Relaxed structures from a DFT study of interstitial Co in MoS2 (P63/mmc)

They can include metastable forms and reference structures, such as a clean host or a free molecule. Learned potentials proposed many of the starting structures, and made any amorphous part.

A periodic cell (CoMo18S36, charge +3), relaxed in r2SCAN+rVV10:
55
Lattice="9.5196 0 0 4.7598 8.2442 0 0 0 12.4361" pbc="T T T"
S 1.522 0.884 1.525
S 4.759 0.911 1.514
S 8.005 0.882 1.52
S 3.164 3.67 1.513
S 6.364 3.676 1.506
S 9.525 3.67 1.54
S 7.936 6.42 1.541
S 11.111 6.42 1.543
S 4.762 6.501 1.524
Mo 3.173 1.834 3.046
Mo 6.339 1.837 3.04
Mo 4.757 4.572 3.038
Mo 9.51 1.846 3.11
Mo 7.933 4.583 3.082
Mo 11.107 4.581 3.087
Mo 6.351 7.318 3.113
Mo 9.519 7.334 3.087
Mo 12.683 7.328 3.112
S 1.605 0.933 4.634
S 4.765 0.947 4.615
S 7.91 0.936 4.64
S 3.198 3.659 4.615
S 6.327 3.657 4.609
S 4.759 6.388 4.637
S 9.52 3.682 4.651
S 7.946 6.41 4.653
S 11.1 6.413 4.655
S 3.18 1.83 7.777
S 6.332 1.834 7.777
S 9.52 1.853 7.795
S 4.759 4.561 7.777
S 7.955 4.588 7.816
S 11.083 4.585 7.814
S 6.37 7.312 7.791
S 9.518 7.299 7.816
S 12.671 7.31 7.793
Mo 1.597 0.918 9.322
Mo 4.761 0.912 9.344
Mo 7.927 0.925 9.316
Mo 3.17 3.665 9.343
Mo 6.349 3.664 9.345
Mo 4.769 6.399 9.316
Mo 9.52 3.671 9.388
Mo 7.94 6.407 9.387
Mo 11.105 6.41 9.387
S 9.515 1.749 10.911
S 3.169 1.827 10.888
S 6.344 1.827 10.889
S 4.756 4.576 10.888
S 7.917 4.567 10.923
S 11.112 4.572 10.917
S 9.519 7.334 10.915
S 6.277 7.359 10.911
S 12.763 7.367 10.896
Co 14.257 8.227 12.435

A periodic cell (CoMo18S36, charge +1), relaxed in r2SCAN+rVV10:
55
Lattice="9.5196 0 0 4.7598 8.2442 0 0 0 12.4361" pbc="T T T"
Co 3.155 1.825 0.529
S 1.563 0.908 1.517
S 4.775 0.923 1.515
S 7.938 0.924 1.541
S 3.185 3.676 1.517
S 6.343 3.663 1.535
S 9.528 3.666 1.539
S 4.767 6.415 1.539
S 7.937 6.419 1.538
S 11.114 6.418 1.535
Mo 3.166 1.825 3.119
Mo 6.345 1.827 3.081
Mo 9.508 1.829 3.088
Mo 4.757 4.58 3.08
Mo 7.926 4.575 3.072
Mo 11.101 4.582 3.083
Mo 6.338 7.319 3.087
Mo 9.519 7.321 3.082
Mo 12.692 7.326 3.082
S 1.576 0.909 4.645
S 4.769 0.909 4.639
S 7.931 0.913 4.64
S 3.173 3.677 4.639
S 6.35 3.667 4.633
S 9.518 3.673 4.635
S 4.756 6.413 4.639
S 7.938 6.409 4.634
S 11.114 6.417 4.638
S 3.173 1.83 7.806
S 6.351 1.835 7.797
S 9.515 1.835 7.796
S 4.767 4.579 7.797
S 7.933 4.578 7.807
S 11.099 4.581 7.797
S 6.347 7.318 7.795
S 9.52 7.318 7.796
S 12.693 7.325 7.799
Mo 1.579 0.912 9.347
Mo 4.776 0.91 9.347
Mo 3.176 3.682 9.348
Mo 7.937 0.922 9.355
Mo 6.351 3.667 9.36
Mo 9.525 3.666 9.36
Mo 4.767 6.413 9.354
Mo 7.937 6.418 9.359
Mo 11.11 6.415 9.352
S 3.171 1.832 10.881
S 6.343 1.822 10.902
S 9.517 1.822 10.902
S 4.752 4.583 10.903
S 7.932 4.58 10.908
S 11.109 4.585 10.904
S 6.338 7.329 10.902
S 9.524 7.327 10.903
S 12.691 7.326 10.903

A periodic cell (CoMo18S36, charge +1, atomic moments summing to 1.9 μB), relaxed in r2SCAN+rVV10:
55
Lattice="9.5196 0 0 4.7598 8.2442 0 0 0 12.4361" pbc="T T T"
Co 3.094 1.837 0.473
S 1.526 0.863 1.583
S 4.774 0.926 1.57
S 7.928 0.92 1.582
S 3.206 3.706 1.581
S 6.356 3.674 1.58
S 9.523 3.662 1.575
S 4.766 6.41 1.589
S 7.931 6.41 1.578
S 11.11 6.419 1.572
Mo 6.35 1.844 3.133
Mo 9.505 1.83 3.138
Mo 4.778 4.583 3.148
Mo 7.939 4.577 3.128
Mo 11.101 4.582 3.125
Mo 9.513 7.319 3.126
Mo 12.689 7.326 3.133
Mo 3.166 1.832 3.165
Mo 6.345 7.307 3.152
S 1.582 0.914 4.696
S 4.765 0.914 4.683
S 7.93 0.915 4.691
S 3.173 3.674 4.689
S 6.364 3.666 4.695
S 9.528 3.668 4.686
S 4.756 6.414 4.701
S 7.949 6.408 4.692
S 11.105 6.413 4.683
S 6.358 1.834 7.747
S 4.769 4.586 7.747
S 11.096 4.586 7.749
S 6.345 7.317 7.749
S 9.521 7.314 7.748
S 3.176 1.831 7.752
S 9.511 1.834 7.75
S 7.933 4.579 7.761
S 12.691 7.326 7.759
Mo 1.574 0.908 9.289
Mo 4.787 0.904 9.287
Mo 7.937 0.919 9.311
Mo 3.177 3.691 9.287
Mo 6.349 3.665 9.309
Mo 9.524 3.665 9.31
Mo 4.764 6.414 9.309
Mo 7.936 6.416 9.309
Mo 11.108 6.412 9.31
S 3.185 1.834 10.787
S 6.346 1.825 10.858
S 9.523 1.825 10.859
S 4.755 4.58 10.857
S 7.932 4.578 10.865
S 11.109 4.579 10.861
S 6.343 7.331 10.857
S 9.523 7.327 10.861
S 12.691 7.325 10.865

A periodic cell (CoMo18S36, charge -1), relaxed in r2SCAN+rVV10:
55
Lattice="9.5196 0 0 4.7598 8.2442 0 0 0 12.4361" pbc="T T T"
Co 3.157 1.822 0.553
S 1.535 0.892 1.489
S 4.804 0.904 1.491
S 3.183 3.707 1.487
S 7.933 0.926 1.568
S 6.348 3.667 1.56
S 9.523 3.668 1.56
S 4.763 6.41 1.566
S 7.936 6.414 1.559
S 11.112 6.416 1.568
Mo 3.166 1.826 3.1
Mo 6.346 1.84 3.122
Mo 9.51 1.839 3.122
Mo 4.766 4.575 3.12
Mo 7.93 4.578 3.112
Mo 11.097 4.576 3.118
Mo 6.346 7.314 3.12
Mo 9.511 7.318 3.118
Mo 12.691 7.327 3.113
S 1.6 0.924 4.653
S 4.745 0.924 4.651
S 7.933 0.914 4.674
S 3.174 3.647 4.651
S 6.351 3.668 4.672
S 9.52 3.668 4.668
S 4.758 6.413 4.673
S 7.934 6.412 4.668
S 11.111 6.415 4.669
S 3.172 1.832 7.785
S 6.348 1.834 7.771
S 9.515 1.834 7.771
S 4.764 4.579 7.772
S 7.934 4.579 7.778
S 11.102 4.58 7.772
S 6.346 7.321 7.769
S 9.519 7.324 7.771
S 12.693 7.327 7.776
Mo 1.583 0.913 9.321
Mo 4.769 0.913 9.325
Mo 7.936 0.922 9.329
Mo 3.176 3.675 9.326
Mo 6.351 3.666 9.329
Mo 9.526 3.665 9.33
Mo 4.767 6.413 9.328
Mo 7.937 6.417 9.329
Mo 11.108 6.414 9.325
S 3.166 1.83 10.914
S 6.34 1.828 10.881
S 9.524 1.824 10.882
S 4.756 4.577 10.881
S 7.934 4.579 10.885
S 11.108 4.58 10.881
S 6.345 7.332 10.882
S 9.521 7.328 10.881
S 12.693 7.327 10.88

A periodic cell (CoMo18S36, atomic moments summing to 0.9 μB), relaxed in r2SCAN+rVV10:
55
Lattice="9.5196 0 0 4.7598 8.2442 0 0 0 12.4361" pbc="T T T"
Co 3.161 1.825 0.523
S 1.559 0.903 1.526
S 4.782 0.914 1.528
S 3.18 3.685 1.529
S 7.935 0.924 1.563
S 6.345 3.665 1.556
S 9.524 3.668 1.558
S 4.765 6.413 1.561
S 7.936 6.417 1.557
S 11.11 6.415 1.559
Mo 3.169 1.827 3.148
Mo 6.347 1.833 3.114
Mo 9.511 1.834 3.119
Mo 4.761 4.58 3.113
Mo 7.929 4.577 3.105
Mo 11.098 4.58 3.118
Mo 6.344 7.319 3.118
Mo 9.515 7.319 3.117
Mo 12.692 7.327 3.11
S 1.581 0.913 4.671
S 4.766 0.912 4.669
S 7.931 0.913 4.671
S 3.173 3.671 4.669
S 6.35 3.667 4.666
S 9.516 3.67 4.668
S 4.757 6.413 4.67
S 7.935 6.408 4.667
S 11.113 6.416 4.67
S 3.172 1.832 7.777
S 6.352 1.836 7.766
S 9.513 1.835 7.768
S 4.767 4.581 7.767
S 7.933 4.58 7.778
S 11.099 4.583 7.767
S 6.346 7.319 7.767
S 9.519 7.319 7.767
S 12.693 7.327 7.773
Mo 1.577 0.91 9.316
Mo 4.776 0.909 9.316
Mo 7.935 0.921 9.327
Mo 3.175 3.683 9.317
Mo 6.349 3.665 9.329
Mo 9.525 3.665 9.33
Mo 4.765 6.412 9.327
Mo 7.936 6.417 9.33
Mo 11.107 6.413 9.324
S 3.173 1.831 10.863
S 6.343 1.825 10.88
S 9.52 1.824 10.88
S 4.755 4.58 10.881
S 7.933 4.579 10.886
S 11.11 4.582 10.881
S 6.341 7.33 10.88
S 9.524 7.328 10.88
S 12.692 7.326 10.881

A periodic cell (CoMo18S36, charge +2, atomic moments summing to 2.8 μB), relaxed in r2SCAN+rVV10:
55
Lattice="9.5196 0 0 4.7598 8.2442 0 0 0 12.4361" pbc="T T T"
Co 3.149 1.817 0.468
S 1.528 0.884 1.599
S 4.807 0.896 1.597
S 7.935 0.924 1.596
S 3.176 3.712 1.596
S 6.358 3.671 1.586
S 9.517 3.671 1.587
S 4.766 6.41 1.594
S 7.936 6.409 1.587
S 11.107 6.414 1.589
Mo 6.352 1.846 3.146
Mo 4.776 4.576 3.145
Mo 7.932 4.58 3.138
Mo 11.087 4.58 3.146
Mo 9.511 7.312 3.147
Mo 12.69 7.325 3.139
Mo 3.168 1.828 3.165
Mo 9.506 1.846 3.151
Mo 6.351 7.309 3.15
S 1.586 0.916 4.702
S 4.761 0.917 4.699
S 7.931 0.915 4.7
S 3.175 3.667 4.696
S 6.354 3.67 4.705
S 9.519 3.672 4.707
S 4.758 6.411 4.699
S 7.936 6.41 4.707
S 11.108 6.415 4.699
S 3.174 1.831 7.74
S 6.358 1.833 7.737
S 9.509 1.832 7.739
S 4.768 4.588 7.737
S 11.098 4.586 7.737
S 6.342 7.317 7.739
S 9.523 7.313 7.736
S 12.692 7.326 7.75
S 7.932 4.579 7.751
Mo 1.567 0.905 9.278
Mo 4.79 0.901 9.276
Mo 7.936 0.919 9.303
Mo 3.176 3.698 9.277
Mo 6.348 3.666 9.301
Mo 9.525 3.665 9.3
Mo 4.764 6.414 9.303
Mo 7.936 6.418 9.3
Mo 11.109 6.414 9.302
S 3.179 1.835 10.747
S 6.346 1.826 10.847
S 9.518 1.827 10.849
S 4.756 4.583 10.849
S 6.342 7.328 10.849
S 7.932 4.579 10.853
S 11.106 4.582 10.851
S 9.522 7.325 10.851
S 12.691 7.326 10.858

A periodic cell (CoMo38S76, atomic moments summing to 0.9 μB), relaxed in r2SCAN+rVV10:
115
Lattice="-11.1062 -8.2442 0 1.5866 -13.7404 0 -3.1732 -5.4962 12.4361" pbc="T T T"
Co -7.938 -6.415 0.518
S -7.96 -21.083 1.528
S -6.348 -18.291 1.531
S -6.322 -7.341 1.532
S -9.518 -18.321 1.552
S -7.936 -15.566 1.553
S -4.759 -15.566 1.553
S -1.59 -15.573 1.55
S -9.521 -12.821 1.55
S -6.346 -12.822 1.551
S -3.174 -12.825 1.55
S -0.006 -12.825 1.553
S -11.111 -10.081 1.553
S -7.933 -10.074 1.551
S -4.756 -10.081 1.553
S -1.584 -10.078 1.551
S -3.166 -7.33 1.553
S 0.003 -7.328 1.55
S -4.761 -4.581 1.55
S -1.588 -4.583 1.55
Mo -6.346 -20.151 3.15
Mo -9.53 -20.147 3.115
Mo -7.943 -17.395 3.116
Mo -4.749 -17.398 3.113
Mo -9.52 -14.65 3.109
Mo -6.346 -14.651 3.108
Mo -3.173 -14.653 3.108
Mo -0.004 -14.657 3.108
Mo -11.109 -11.909 3.108
Mo -7.933 -11.906 3.106
Mo -4.757 -11.909 3.109
Mo -1.589 -11.909 3.109
Mo -9.521 -9.17 3.114
Mo -6.344 -9.172 3.115
Mo -3.168 -9.162 3.108
Mo 0.001 -9.158 3.106
Mo -4.748 -6.406 3.113
Mo -1.582 -6.412 3.108
Mo -3.172 -3.663 3.105
S -7.946 -21.075 4.668
S -9.524 -18.319 4.67
S -6.347 -18.308 4.668
S -3.17 -18.319 4.668
S -11.103 -15.573 4.665
S -7.934 -15.562 4.669
S -4.761 -15.564 4.668
S -1.591 -15.575 4.665
S -9.521 -12.821 4.664
S -6.348 -12.821 4.665
S -3.174 -12.826 4.666
S -0.008 -12.83 4.668
S -11.116 -10.081 4.667
S -7.934 -10.079 4.669
S -4.752 -10.08 4.668
S -1.583 -10.079 4.665
S -6.336 -7.335 4.667
S -3.165 -7.334 4.667
S -1.59 -4.582 4.664
S -11.114 -22.894 7.759
S -9.519 -20.152 7.768
S -6.344 -20.151 7.768
S -11.106 -17.407 7.768
S -7.932 -17.407 7.768
S -4.761 -17.403 7.768
S -1.596 -17.4 7.759
S -12.694 -14.666 7.759
S -9.517 -14.667 7.758
S -6.345 -14.656 7.767
S -3.174 -14.654 7.768
S -11.106 -11.908 7.771
S -7.923 -11.904 7.759
S -4.757 -11.907 7.768
S -1.587 -11.906 7.768
S -9.511 -9.154 7.76
S -6.344 -9.159 7.769
S -3.174 -9.162 7.768
S -4.76 -6.412 7.768
Mo -9.52 -23.799 9.308
Mo -11.108 -21.068 9.323
Mo -7.932 -21.068 9.323
Mo -12.694 -18.321 9.325
Mo -9.52 -18.322 9.325
Mo -6.347 -18.322 9.325
Mo -3.176 -18.321 9.323
Mo -11.107 -15.574 9.32
Mo -7.932 -15.576 9.322
Mo -4.76 -15.573 9.325
Mo -1.588 -15.573 9.321
Mo -12.71 -12.835 9.307
Mo -9.503 -12.835 9.307
Mo -6.344 -12.825 9.323
Mo -3.173 -12.825 9.326
Mo -7.934 -10.078 9.322
Mo -4.76 -10.078 9.326
Mo -6.346 -7.329 9.326
Mo -3.175 -7.332 9.323
S -11.106 -11.909 10.849
S -11.104 -22.899 10.874
S -7.936 -22.899 10.875
S -12.692 -20.151 10.882
S -9.519 -20.152 10.88
S -6.346 -20.152 10.881
S -11.106 -17.403 10.88
S -7.932 -17.405 10.88
S -4.76 -17.404 10.881
S -1.586 -17.407 10.874
S -12.695 -14.655 10.874
S -9.516 -14.655 10.873
S -6.346 -14.656 10.88
S -3.172 -14.657 10.881
S -7.933 -11.912 10.874
S -4.759 -11.909 10.882
S -6.348 -9.161 10.881
S -3.174 -9.16 10.882
S -4.759 -6.412 10.88

A periodic cell (CoMo38S76, charge +1, atomic moments summing to 1.9 μB), relaxed in r2SCAN+rVV10:
115
Lattice="-11.1062 -8.2442 0 1.5866 -13.7404 0 -3.1732 -5.4962 12.4361" pbc="T T T"
Co -8.023 -6.398 0.452
S -8.001 -21.13 1.589
S -9.523 -18.322 1.574
S -6.318 -18.267 1.588
S -7.935 -15.564 1.572
S -4.747 -15.564 1.579
S -1.58 -15.569 1.578
S -9.52 -12.825 1.573
S -6.345 -12.829 1.571
S -3.172 -12.823 1.572
S -0.013 -12.825 1.578
S -11.11 -10.088 1.584
S -7.941 -10.086 1.578
S -4.762 -10.083 1.57
S -1.59 -10.074 1.569
S -6.337 -7.33 1.575
S -3.17 -7.323 1.57
S 0.001 -7.326 1.568
S -4.751 -4.569 1.576
S -1.584 -4.58 1.573
Mo -9.538 -20.15 3.137
Mo -7.94 -17.396 3.127
Mo -4.737 -17.391 3.147
Mo -9.52 -14.656 3.127
Mo -6.343 -14.658 3.129
Mo -3.167 -14.65 3.133
Mo 0.001 -14.656 3.137
Mo -11.107 -11.915 3.134
Mo -7.931 -11.914 3.129
Mo -4.759 -11.91 3.127
Mo -1.591 -11.905 3.13
Mo -6.353 -9.171 3.127
Mo -3.178 -9.158 3.122
Mo -0.001 -9.159 3.123
Mo -4.754 -6.4 3.128
Mo -1.585 -6.414 3.126
Mo -3.168 -3.664 3.131
Mo -6.354 -20.15 3.163
Mo -9.524 -9.187 3.154
S -7.945 -21.074 4.697
S -9.524 -18.313 4.687
S -6.346 -18.308 4.692
S -3.16 -18.321 4.696
S -11.106 -15.573 4.681
S -7.933 -15.569 4.685
S -4.752 -15.56 4.694
S -1.584 -15.572 4.689
S -9.516 -12.83 4.686
S -6.343 -12.827 4.684
S -3.174 -12.819 4.687
S -0.01 -12.82 4.693
S -11.114 -10.09 4.699
S -7.923 -10.089 4.695
S -4.759 -10.078 4.681
S -1.59 -10.069 4.68
S -6.341 -7.332 4.685
S -3.171 -7.329 4.681
S -1.586 -4.587 4.686
S -11.117 -22.885 7.74
S -1.601 -17.401 7.741
S -12.698 -14.673 7.739
S -9.511 -14.676 7.738
S -11.102 -11.909 7.733
S -7.91 -11.907 7.737
S -9.505 -9.146 7.737
S -9.52 -20.147 7.758
S -6.342 -20.148 7.759
S -11.107 -17.408 7.759
S -7.93 -17.409 7.76
S -4.761 -17.405 7.761
S -6.34 -14.66 7.758
S -3.174 -14.654 7.76
S -4.752 -11.909 7.76
S -1.588 -11.903 7.761
S -6.341 -9.159 7.759
S -3.175 -9.164 7.76
S -4.763 -6.414 7.759
Mo -9.516 -23.791 9.273
Mo -11.107 -21.065 9.312
Mo -7.93 -21.065 9.309
Mo -12.693 -18.318 9.318
Mo -9.519 -18.318 9.316
Mo -6.345 -18.32 9.318
Mo -3.174 -18.32 9.312
Mo -11.105 -15.57 9.303
Mo -7.929 -15.576 9.31
Mo -4.756 -15.574 9.317
Mo -1.582 -15.573 9.305
Mo -12.708 -12.836 9.276
Mo -9.492 -12.838 9.274
Mo -6.339 -12.825 9.31
Mo -3.169 -12.824 9.318
Mo -7.933 -10.078 9.302
Mo -4.759 -10.078 9.317
Mo -6.347 -7.329 9.316
Mo -3.174 -7.331 9.311
S -11.09 -11.906 10.769
S -11.096 -22.902 10.855
S -7.938 -22.901 10.852
S -12.69 -20.15 10.873
S -9.518 -20.152 10.869
S -6.347 -20.154 10.871
S -11.106 -17.396 10.868
S -7.932 -17.404 10.872
S -4.757 -17.406 10.872
S -1.577 -17.409 10.855
S -9.515 -14.652 10.854
S -6.344 -14.657 10.868
S -3.165 -14.66 10.869
S -12.693 -14.65 10.853
S -7.933 -11.914 10.853
S -4.758 -11.911 10.872
S -6.353 -9.165 10.868
S -3.175 -9.158 10.872
S -4.76 -6.413 10.869

A periodic cell (CoMo38S76, charge -1), relaxed in r2SCAN+rVV10:
115
Lattice="-11.1062 -8.2442 0 1.5866 -13.7404 0 -3.1732 -5.4962 12.4361" pbc="T T T"
Co -7.937 -6.413 0.544
S -7.978 -21.093 1.474
S -9.523 -18.318 1.543
S -6.347 -18.269 1.475
S -7.933 -10.079 1.544
S -6.303 -7.352 1.475
S -4.758 -4.578 1.543
S -7.936 -15.568 1.552
S -4.757 -15.569 1.552
S -1.587 -15.571 1.553
S -9.521 -12.823 1.552
S -6.346 -12.823 1.553
S -3.173 -12.823 1.552
S -0.004 -12.822 1.553
S -11.108 -10.079 1.553
S -4.759 -10.079 1.553
S -1.587 -10.076 1.553
S -3.169 -7.327 1.553
S 0.001 -7.327 1.552
S -1.587 -4.58 1.552
Mo -6.348 -20.152 3.093
Mo -9.525 -20.142 3.107
Mo -7.944 -17.404 3.107
Mo -4.75 -17.404 3.107
Mo -9.52 -14.654 3.108
Mo -6.347 -14.657 3.104
Mo -3.174 -14.653 3.108
Mo 0 -14.655 3.105
Mo -11.108 -11.909 3.108
Mo -7.934 -11.909 3.105
Mo -4.758 -11.909 3.109
Mo -1.589 -11.909 3.109
Mo -9.514 -9.169 3.107
Mo -6.353 -9.169 3.107
Mo -3.175 -9.159 3.105
Mo -0.001 -9.159 3.105
Mo -4.755 -6.402 3.107
Mo -1.585 -6.413 3.109
Mo -3.173 -3.664 3.104
S -7.923 -21.062 4.645
S -6.346 -18.332 4.644
S -6.357 -7.321 4.644
S -9.521 -18.319 4.66
S -3.173 -18.319 4.66
S -11.105 -15.573 4.662
S -7.931 -15.572 4.662
S -4.761 -15.572 4.663
S -1.587 -15.572 4.66
S -9.52 -12.822 4.663
S -6.347 -12.824 4.661
S -3.174 -12.823 4.665
S 0 -12.825 4.662
S -11.107 -10.075 4.663
S -7.933 -10.077 4.66
S -4.76 -10.074 4.662
S -1.587 -10.075 4.661
S -3.175 -7.329 4.662
S -1.589 -4.58 4.662
S -11.111 -22.897 7.761
S -9.519 -20.153 7.767
S -6.345 -20.152 7.766
S -11.107 -17.404 7.767
S -7.933 -17.407 7.766
S -4.761 -17.404 7.766
S -1.592 -17.402 7.76
S -12.694 -14.662 7.76
S -9.519 -14.662 7.76
S -6.346 -14.656 7.767
S -3.173 -14.656 7.768
S -11.107 -11.908 7.772
S -7.929 -11.907 7.761
S -4.759 -11.909 7.767
S -1.588 -11.907 7.767
S -9.515 -9.157 7.76
S -6.347 -9.161 7.767
S -3.175 -9.162 7.767
S -4.76 -6.413 7.766
Mo -9.52 -23.806 9.314
Mo -11.108 -21.068 9.321
Mo -7.93 -21.068 9.321
Mo -12.694 -18.32 9.323
Mo -9.52 -18.32 9.322
Mo -6.346 -18.321 9.322
Mo -3.174 -18.319 9.32
Mo -11.106 -15.57 9.32
Mo -7.934 -15.574 9.32
Mo -4.76 -15.572 9.322
Mo -1.584 -15.574 9.321
Mo -12.702 -12.83 9.313
Mo -9.511 -12.829 9.314
Mo -6.346 -12.822 9.322
Mo -3.173 -12.824 9.323
Mo -7.935 -10.077 9.32
Mo -4.76 -10.077 9.323
Mo -6.346 -7.328 9.322
Mo -3.172 -7.33 9.321
S -11.103 -22.9 10.875
S -7.936 -22.9 10.874
S -12.693 -20.152 10.879
S -9.519 -20.153 10.877
S -6.346 -20.153 10.878
S -11.106 -17.402 10.878
S -7.933 -17.405 10.878
S -4.76 -17.404 10.877
S -1.585 -17.408 10.874
S -12.695 -14.654 10.874
S -9.518 -14.654 10.874
S -6.347 -14.656 10.877
S -3.172 -14.658 10.878
S -11.108 -11.909 10.895
S -7.935 -11.911 10.875
S -4.76 -11.909 10.879
S -6.349 -9.161 10.878
S -3.174 -9.16 10.879
S -4.759 -6.412 10.877

A periodic cell (CoMo38S76, atomic moments summing to 1 μB), relaxed in r2SCAN+rVV10:
115
Lattice="-11.1062 -8.2442 0 1.5866 -13.7404 0 -3.1732 -5.4962 12.4361" pbc="T T T"
Co -7.936 -6.414 0.516
S -7.96 -21.083 1.53
S -6.346 -18.291 1.532
S -6.322 -7.343 1.532
S -9.518 -18.32 1.557
S -7.936 -15.568 1.557
S -4.756 -15.568 1.557
S -1.587 -15.572 1.555
S -9.521 -12.822 1.554
S -6.346 -12.824 1.555
S -3.173 -12.824 1.554
S -0.005 -12.823 1.558
S -11.109 -10.081 1.558
S -7.933 -10.075 1.557
S -4.759 -10.081 1.557
S -1.587 -10.076 1.555
S -3.169 -7.328 1.557
S 0.002 -7.327 1.554
S -4.761 -4.581 1.556
S -1.587 -4.582 1.554
Mo -9.528 -20.148 3.117
Mo -7.94 -17.399 3.117
Mo -4.753 -17.398 3.116
Mo -9.52 -14.653 3.111
Mo -6.346 -14.655 3.11
Mo -3.172 -14.653 3.111
Mo -0.001 -14.657 3.111
Mo -11.11 -11.91 3.111
Mo -7.934 -11.908 3.109
Mo -4.758 -11.91 3.111
Mo -1.589 -11.909 3.111
Mo -9.521 -9.169 3.117
Mo -6.346 -9.169 3.117
Mo -3.173 -9.161 3.11
Mo 0 -9.16 3.109
Mo -4.752 -6.408 3.116
Mo -1.584 -6.414 3.111
Mo -3.174 -3.665 3.108
Mo -6.347 -20.152 3.151
S -7.943 -21.073 4.671
S -9.524 -18.317 4.67
S -6.346 -18.309 4.672
S -3.169 -18.318 4.669
S -11.105 -15.572 4.665
S -7.934 -15.564 4.669
S -4.759 -15.564 4.669
S -1.587 -15.574 4.664
S -9.521 -12.822 4.666
S -6.347 -12.823 4.665
S -3.173 -12.824 4.667
S -0.007 -12.827 4.669
S -11.113 -10.081 4.669
S -7.933 -10.081 4.67
S -4.754 -10.081 4.669
S -1.586 -10.075 4.665
S -6.337 -7.333 4.672
S -3.167 -7.331 4.669
S -1.589 -4.581 4.665
S -11.114 -22.893 7.757
S -6.344 -20.151 7.767
S -9.52 -20.15 7.767
S -11.107 -17.405 7.768
S -7.932 -17.407 7.767
S -4.762 -17.404 7.768
S -1.596 -17.402 7.757
S -12.696 -14.667 7.757
S -9.517 -14.667 7.756
S -6.344 -14.658 7.767
S -3.173 -14.656 7.769
S -11.106 -11.909 7.763
S -7.922 -11.906 7.757
S -4.756 -11.909 7.768
S -1.588 -11.906 7.768
S -9.512 -9.153 7.757
S -6.346 -9.161 7.769
S -3.175 -9.163 7.768
S -4.762 -6.414 7.767
Mo -9.52 -23.8 9.304
Mo -11.108 -21.067 9.32
Mo -7.931 -21.067 9.32
Mo -12.694 -18.319 9.324
Mo -9.52 -18.319 9.323
Mo -6.346 -18.321 9.323
Mo -3.175 -18.32 9.32
Mo -11.106 -15.569 9.318
Mo -7.932 -15.575 9.32
Mo -4.759 -15.573 9.323
Mo -1.583 -15.574 9.319
Mo -12.707 -12.833 9.304
Mo -9.505 -12.833 9.304
Mo -6.344 -12.824 9.32
Mo -3.171 -12.824 9.324
Mo -7.935 -10.078 9.319
Mo -4.76 -10.078 9.324
Mo -6.347 -7.329 9.323
Mo -3.173 -7.331 9.32
S -11.106 -11.909 10.845
S -11.101 -22.899 10.87
S -7.938 -22.899 10.87
S -12.692 -20.151 10.879
S -9.52 -20.152 10.877
S -6.347 -20.153 10.878
S -11.107 -17.4 10.877
S -7.933 -17.404 10.878
S -4.76 -17.405 10.878
S -1.585 -17.41 10.87
S -12.697 -14.653 10.87
S -9.516 -14.653 10.87
S -6.346 -14.657 10.877
S -3.169 -14.659 10.877
S -7.934 -11.914 10.87
S -4.759 -11.911 10.879
S -6.35 -9.163 10.877
S -3.175 -9.16 10.879
S -4.76 -6.413 10.877
